Relaxed structures from a DFT study of Cl on N's site in BN (P63/mmc)

They can include metastable forms and reference structures, such as a clean host or a free molecule. Learned potentials proposed many of the starting structures, and made any amorphous part.

A periodic cell (B48ClN47), relaxed in HSE06:
96
Lattice="3.7508 -6.4965 6.5286 -7.5016 0 6.5286 -5.001 -8.662 0" pbc="T T T"
N -3.743 -7.948 1.245
B -5 -7.213 1.169
B -3.754 -5.049 1.362
B -1.251 -0.719 1.422
N -2.508 -5.778 1.468
N -3.75 -3.612 1.527
N 0 -1.442 1.489
B -1.257 -5.056 1.597
N -1.252 -3.611 1.604
B -2.5 -2.888 1.573
B -0.001 -2.886 1.596
N -2.497 -1.442 1.555
Cl -4.98 -7.016 3.58
B -4.99 -5.623 4.743
N 1.251 -5.082 4.85
B -3.743 -12.305 4.873
N -4.998 -11.602 4.944
N -2.499 -11.566 4.852
B -0.009 -5.802 4.936
B -4.971 -1.418 4.944
B -2.511 -10.125 4.982
N -8.71 -9.371 5.02
N -1.267 -9.397 4.979
N -0.04 -7.242 4.96
N -1.266 -5.091 4.99
N -6.237 -5.011 4.982
N -3.742 -5.028 5.01
B -6.24 -3.567 4.978
B -3.732 -3.581 5.019
B -1.252 -3.645 4.978
N -4.98 -2.862 4.967
N -2.481 -2.886 5.019
B -4.993 -10.177 5.098
B -7.47 -10.103 5.067
N -3.769 -9.431 5.147
B -1.318 -7.955 5.069
B -8.656 -7.927 5.061
B -7.458 -5.786 5.061
B -2.522 -5.808 5.089
N -6.209 -9.419 5.184
N -7.371 -7.222 5.238
N -2.601 -7.244 5.249
B -6.063 -7.995 5.393
B -3.909 -8.009 5.382
N -1.251 -12.248 7.675
N -2.507 -14.443 7.771
B -3.748 -13.719 7.948
B -2.495 -11.546 7.909
N -3.744 -12.274 8.006
B -11.251 -9.383 7.962
B -10.005 -7.223 7.959
N -10.007 -10.105 8.117
N -2.496 -10.112 8.104
B -1.247 -9.385 8.116
N -8.762 -7.942 8.143
B 0.004 -7.219 8.129
N 0.007 -5.775 8.108
N -6.247 -12.274 8.203
B -7.5 -11.553 8.227
B -4.993 -11.555 8.157
N -7.505 -10.109 8.239
N -4.998 -10.113 8.235
B -8.756 -9.385 8.168
B -3.746 -9.392 8.214
N -1.245 -7.943 8.196
B -7.509 -7.222 8.218
B -2.496 -7.222 8.238
N -7.509 -5.777 8.209
N -5.003 -5.779 8.248
N -2.497 -5.777 8.24
B -6.254 -5.056 8.221
B -3.752 -5.057 8.241
B -1.245 -5.056 8.188
N -6.254 -3.61 8.181
N -3.752 -3.612 8.22
B -5.003 -2.887 8.181
B -6.252 -9.39 8.261
N -6.258 -7.946 8.28
N -3.746 -7.948 8.276
B -5.002 -7.224 8.258
N -8.725 -13.723 11.338
B -7.455 -14.43 11.387
N -6.182 -13.714 11.446
B -8.739 -12.278 11.361
B -6.22 -12.272 11.436
N -7.483 -11.556 11.378
B -7.504 -10.112 11.429
B -4.986 -10.11 11.448
N -6.248 -9.394 11.426
B -6.269 -7.95 11.425
B -3.743 -7.927 11.405
N -5.006 -7.226 11.378
N -2.478 -7.209 11.401
B -4.988 -5.786 11.359
N -4.963 -11.558 11.487
N -3.742 -9.368 11.461

A periodic cell (B48ClN47), relaxed in DD-RSH-CAM:
96
Lattice="3.7508 -6.4965 6.5286 -7.5016 0 6.5286 -5.001 -8.662 0" pbc="T T T"
B -5 -7.213 1.191
N -3.745 -7.948 1.268
B -3.754 -5.05 1.364
B -1.25 -0.72 1.427
N -2.507 -5.778 1.467
N -3.75 -3.611 1.517
N -2.497 -1.443 1.546
N 0 -1.443 1.492
B -1.257 -5.056 1.586
N -1.252 -3.611 1.592
B -2.5 -2.888 1.56
B -0.001 -2.886 1.588
Cl -4.986 -6.989 3.592
B -4.992 -5.604 4.751
B -3.743 -12.307 4.888
N -2.498 -11.57 4.867
B -0.009 -5.802 4.942
N 1.251 -5.083 4.866
N -4.997 -11.604 4.954
B -2.507 -10.131 4.985
N -8.711 -9.371 5.022
N -1.265 -9.399 4.98
N -0.037 -7.242 4.96
N -1.266 -5.091 4.994
N -6.24 -5.003 4.994
N -3.74 -5.022 5.018
B -6.242 -3.561 4.989
B -3.732 -3.577 5.026
B -1.252 -3.645 4.984
N -4.981 -2.86 4.978
N -2.48 -2.886 5.021
B -4.972 -1.418 4.954
B -4.992 -10.179 5.096
B -7.472 -10.105 5.065
N -3.765 -9.438 5.141
B -1.312 -7.957 5.063
B -8.661 -7.929 5.062
B -7.459 -5.783 5.064
B -2.522 -5.807 5.087
N -6.21 -9.425 5.173
N -7.377 -7.222 5.23
N -2.595 -7.246 5.235
B -6.077 -8.004 5.384
B -3.892 -8.02 5.376
N -1.25 -12.249 7.686
N -2.505 -14.442 7.791
B -2.495 -11.547 7.911
B -3.747 -13.719 7.955
N -3.744 -12.274 8.007
B -11.251 -9.383 7.971
B -10.005 -7.223 7.965
B -4.994 -11.555 8.149
N -10.006 -10.106 8.116
N -2.496 -10.112 8.093
B -1.247 -9.385 8.102
N -8.761 -7.942 8.134
B 0.004 -7.22 8.116
N 0.007 -5.776 8.101
N -6.247 -12.275 8.193
B -7.5 -11.553 8.218
N -7.505 -10.109 8.226
N -4.998 -10.113 8.219
B -8.756 -9.386 8.16
B -6.252 -9.39 8.245
B -3.746 -9.391 8.199
N -1.245 -7.943 8.178
B -7.508 -7.222 8.204
B -5.002 -7.225 8.243
B -2.497 -7.222 8.222
N -7.508 -5.777 8.195
N -5.003 -5.78 8.24
N -2.497 -5.777 8.227
B -6.254 -5.057 8.21
B -3.752 -5.057 8.232
B -1.245 -5.056 8.178
N -6.254 -3.611 8.174
N -3.752 -3.612 8.213
B -5.003 -2.888 8.175
N -6.257 -7.946 8.264
N -3.746 -7.948 8.259
B -7.458 -14.43 11.403
N -8.727 -13.723 11.358
B -8.737 -12.28 11.379
B -6.22 -12.272 11.447
N -7.482 -11.556 11.391
B -7.502 -10.112 11.436
N -6.247 -9.394 11.431
B -6.267 -7.951 11.431
B -3.743 -7.925 11.417
N -5.006 -7.226 11.39
N -2.479 -7.209 11.415
B -4.989 -5.787 11.376
N -6.185 -13.714 11.456
N -4.964 -11.558 11.493
B -4.985 -10.109 11.455
N -3.744 -9.364 11.469

A periodic cell (B48ClN47, charge +1, atomic moments summing to 0.5 μB), relaxed in r2SCAN+rVV10:
96
Lattice="3.7508 -6.4965 6.5286 -7.5016 0 6.5286 -5.001 -8.662 0" pbc="T T T"
N -6.233 -7.973 1.483
B -4.978 -7.25 1.534
N -2.474 -1.479 1.529
N 0.029 -1.477 1.545
B -1.223 -0.756 1.505
B -3.723 -9.415 1.568
N -3.727 -7.972 1.561
B -2.476 -7.249 1.606
N -4.978 -5.806 1.555
N -2.475 -5.806 1.603
B -3.727 -5.084 1.575
B -1.222 -5.087 1.642
N -3.728 -3.64 1.583
N -1.224 -3.643 1.593
B -2.475 -2.922 1.562
B 0.026 -2.919 1.602
B -6.381 -7.986 4.3
N -6.28 -9.391 4.549
N -7.547 -7.209 4.574
B -7.535 -10.103 4.702
B -5.037 -10.111 4.709
B -7.547 -5.775 4.745
N -5.024 -11.541 4.81
B -2.5 -10.124 4.819
N -8.776 -9.376 4.766
N -3.769 -9.397 4.797
B -8.793 -7.935 4.752
B -1.232 -7.947 4.829
N -2.493 -7.21 4.812
B -2.501 -5.76 4.832
N -6.291 -5.037 4.815
N -3.758 -5.033 4.798
N -1.268 -5.047 4.85
B -6.283 -3.576 4.836
B -3.767 -3.574 4.778
B -1.27 -3.602 4.805
N -5.023 -2.878 4.826
N -2.518 -2.878 4.771
B -3.772 -12.268 4.876
N -2.518 -11.551 4.865
N -1.263 -9.385 4.851
N -0.007 -7.215 4.893
B -0.013 -5.771 4.894
N 1.228 -5.045 4.93
B -5.024 -1.431 4.852
B -3.623 -8.02 4.953
B -5.026 -5.604 4.951
Cl -4.971 -7.186 5.943
B -3.732 -13.743 8.042
N -3.729 -12.299 8.084
B -2.476 -11.579 8.109
N -9.975 -10.137 8.146
B 0.023 -7.252 8.092
N 0.02 -5.809 8.078
N -6.227 -12.303 8.153
B -7.474 -11.579 8.194
B -4.978 -11.578 8.153
N -7.474 -10.135 8.217
N -2.478 -10.136 8.188
B -8.724 -9.414 8.189
B -1.226 -9.414 8.161
N -8.726 -7.97 8.205
N -1.23 -7.97 8.179
B -1.225 -5.084 8.159
N -6.225 -3.642 8.214
N -3.723 -3.643 8.232
B -4.973 -2.919 8.201
N -4.977 -10.133 8.259
B -6.228 -9.413 8.324
B -3.724 -9.417 8.316
B -7.479 -7.251 8.327
B -2.474 -7.251 8.32
N -7.47 -5.807 8.274
N -2.475 -5.807 8.271
B -6.222 -5.08 8.345
B -3.723 -5.082 8.349
N -6.23 -7.972 8.466
N -3.721 -7.976 8.464
B -4.974 -7.25 8.542
N -4.974 -5.799 8.492
N -6.276 -13.711 11.411
B -8.768 -12.274 11.441
B -6.277 -12.271 11.414
N -7.521 -11.548 11.438
N -5.024 -11.548 11.392
B -7.513 -10.109 11.432
B -5.021 -10.103 11.444
N -3.775 -9.373 11.433
B -7.524 -14.433 11.462
N -8.772 -13.712 11.48
N -6.268 -9.383 11.469
B -6.261 -7.941 11.47
B -3.771 -7.929 11.471
N -5.019 -7.211 11.498
N -2.518 -7.213 11.457
B -5.021 -5.768 11.485

A periodic cell (B48ClN47, charge -1, atomic moments summing to 0.5 μB), relaxed in r2SCAN+rVV10:
96
Lattice="3.7508 -6.4965 6.5286 -7.5016 0 6.5286 -5.001 -8.662 0" pbc="T T T"
B -4.999 -7.226 1.157
B -3.756 -5.067 1.227
N -3.75 -7.953 1.315
N -2.503 -5.785 1.389
B -3.753 -9.383 1.535
B -2.504 -2.902 1.544
B -1.249 -0.725 1.494
B -1.261 -5.067 1.596
N -1.255 -3.621 1.625
N -2.5 -1.455 1.572
N -0.002 -1.449 1.582
B -0.004 -2.893 1.682
Cl -5.007 -6.046 3.451
B -3.769 -12.325 4.835
N -2.524 -11.586 4.774
N 1.224 -5.102 4.824
N -5.025 -11.63 4.924
B -2.546 -10.14 4.88
N -1.303 -9.405 4.853
B -1.386 -7.958 4.932
B -8.639 -7.928 4.939
N -0.083 -7.256 4.906
B -0.046 -5.816 4.913
B -5.018 -10.201 5.021
N -3.798 -9.454 5.02
N -8.72 -9.377 4.989
B -4.032 -8.005 5.041
N -7.343 -7.219 5.029
N -2.682 -7.249 5.044
N -1.296 -5.106 5.039
B -1.281 -3.663 5.033
B -4.984 -1.434 5.008
B -7.479 -10.112 5.074
N -6.22 -9.429 5.113
B -5.98 -7.979 5.075
N -2.502 -2.898 5.123
B -7.467 -5.773 5.153
B -2.57 -5.806 5.199
B -5.023 -5.622 5.2
N -5.007 -2.867 5.2
B -6.278 -3.575 5.26
B -3.75 -3.595 5.302
N -6.303 -4.99 5.482
N -3.736 -5.016 5.51
N -1.248 -12.274 7.461
N -2.501 -14.451 7.826
B -2.493 -11.562 7.753
B -3.747 -13.727 7.938
N -3.748 -12.282 7.895
N 0 -10.121 7.93
N -2.497 -10.123 7.954
B -1.249 -9.399 8.007
B -10.005 -7.229 7.963
B -4.99 -11.564 8.092
B -3.742 -9.402 8.122
N -8.759 -7.947 8.147
B 0.002 -7.231 8.129
N 0.008 -5.786 8.117
N -6.244 -12.283 8.201
N -10.008 -10.108 8.207
N -7.502 -10.115 8.242
N -4.995 -10.121 8.166
B -8.755 -9.39 8.201
B -6.247 -9.395 8.228
N -3.746 -7.96 8.25
N -1.247 -7.958 8.156
B -7.507 -7.228 8.231
B -2.497 -7.235 8.233
B -1.244 -5.066 8.208
B -7.498 -11.56 8.261
N -6.255 -7.952 8.278
B -5 -7.231 8.278
N -7.515 -5.785 8.265
N -5.004 -5.787 8.339
N -2.493 -5.79 8.29
B -6.257 -5.064 8.3
B -3.751 -5.065 8.303
N -6.258 -3.614 8.305
N -3.751 -3.615 8.314
B -5.005 -2.891 8.289
B -7.466 -14.444 11.34
N -8.742 -13.74 11.285
B -8.76 -12.293 11.294
N -7.503 -11.564 11.289
B -7.537 -10.118 11.347
B -5.01 -5.8 11.322
N -6.191 -13.723 11.37
B -6.233 -12.278 11.366
N -6.28 -9.401 11.395
B -6.305 -7.959 11.397
B -3.765 -7.939 11.434
N -5.032 -7.239 11.369
N -2.494 -7.224 11.411
N -4.987 -11.558 11.492
B -5.014 -10.113 11.484
N -3.771 -9.37 11.563
